Relaxed structures: BaYCu2O5

Biaxial strain was applied to BaYCu2O5 in the (001) plane. Positive strain is tensile. Indices refer to the conventional cell of the ordered crystal (P4/mmm). The atoms and the rest of the lattice relaxed, so that the only stress is the imposed one.

BaYCu2O5 (P4/mmm), relaxed in r2SCAN (VASP):
{"group": "P4/mmm", "cell": {"a": 3.862, "c": 7.448}, "sites": [["Ba", "1d", 0.5, 0.5, 0.5], ["Cu", "2g", 0, 0, 0.2315], ["O", "1b", 0, 0, 0.5], ["O", "4i", 0, 0.5, 0.189], ["Y", "1c", 0.5, 0.5, 0]]}

BaYCu2O5 (P4/mmm), -0.75% biaxial strain in the (001) plane, relaxed in r2SCAN (VASP):
{"group": "P4/mmm", "cell": {"a": 3.833, "c": 7.501}, "sites": [["Ba", "1d", 0.5, 0.5, 0.5], ["Cu", "2g", 0, 0, 0.232], ["O", "1b", 0, 0, 0.5], ["O", "4i", 0, 0.5, 0.1883], ["Y", "1c", 0.5, 0.5, 0]]}

BaYCu2O5 (P4/mmm), -0.75% biaxial strain in the (001) plane, relaxed in PBE (VASP):
{"group": "P4/mmm", "cell": {"a": 3.863, "c": 7.619}, "sites": [["Ba", "1d", 0.5, 0.5, 0.5], ["Cu", "2g", 0, 0, 0.2328], ["O", "1b", 0, 0, 0.5], ["O", "4i", 0, 0.5, 0.1857], ["Y", "1c", 0.5, 0.5, 0]]}

BaYCu2O5 (P4/mmm), -1.5% biaxial strain in the (001) plane, relaxed in r2SCAN (VASP):
{"group": "P4/mmm", "cell": {"a": 3.804, "c": 7.557}, "sites": [["Ba", "1d", 0.5, 0.5, 0.5], ["Cu", "2g", 0, 0, 0.2325], ["O", "1b", 0, 0, 0.5], ["O", "4i", 0, 0.5, 0.1875], ["Y", "1c", 0.5, 0.5, 0]]}

BaYCu2O5 (P4/mmm), -1.5% biaxial strain in the (001) plane, relaxed in PBE (VASP):
{"group": "P4/mmm", "cell": {"a": 3.833, "c": 7.678}, "sites": [["Ba", "1d", 0.5, 0.5, 0.5], ["Cu", "2g", 0, 0, 0.2335], ["O", "1b", 0, 0, 0.5], ["O", "4i", 0, 0.5, 0.1848], ["Y", "1c", 0.5, 0.5, 0]]}

BaYCu2O5 (P4/mmm), -2.25% biaxial strain in the (001) plane, relaxed in r2SCAN (VASP):
{"group": "P4/mmm", "cell": {"a": 3.775, "c": 7.618}, "sites": [["Ba", "1d", 0.5, 0.5, 0.5], ["Cu", "2g", 0, 0, 0.233], ["O", "1b", 0, 0, 0.5], ["O", "4i", 0, 0.5, 0.1865], ["Y", "1c", 0.5, 0.5, 0]]}

BaYCu2O5 (P4/mmm), -2.25% biaxial strain in the (001) plane, relaxed in PBE (VASP):
{"group": "P4/mmm", "cell": {"a": 3.804, "c": 7.745}, "sites": [["Ba", "1d", 0.5, 0.5, 0.5], ["Cu", "2g", 0, 0, 0.2343], ["O", "1b", 0, 0, 0.5], ["O", "4i", 0, 0.5, 0.1837], ["Y", "1c", 0.5, 0.5, 0]]}

BaYCu2O5 (P4/mmm), -2.25% biaxial strain in the (001) plane, other dimensions held, relaxed in r2SCAN (VASP):
{"group": "P4/mmm", "cell": {"a": 3.775, "c": 7.449}, "sites": [["Ba", "1d", 0.5, 0.5, 0.5], ["Cu", "2g", 0, 0, 0.232], ["O", "1b", 0, 0, 0.5], ["O", "4i", 0, 0.5, 0.1889], ["Y", "1c", 0.5, 0.5, 0]]}

BaYCu2O5 (P4/mmm), -2.25% biaxial strain in the (001) plane, other dimensions held, relaxed in PBE (VASP):
{"group": "P4/mmm", "cell": {"a": 3.804, "c": 7.563}, "sites": [["Ba", "1d", 0.5, 0.5, 0.5], ["Cu", "2g", 0, 0, 0.2331], ["O", "1b", 0, 0, 0.5], ["O", "4i", 0, 0.5, 0.1864], ["Y", "1c", 0.5, 0.5, 0]]}
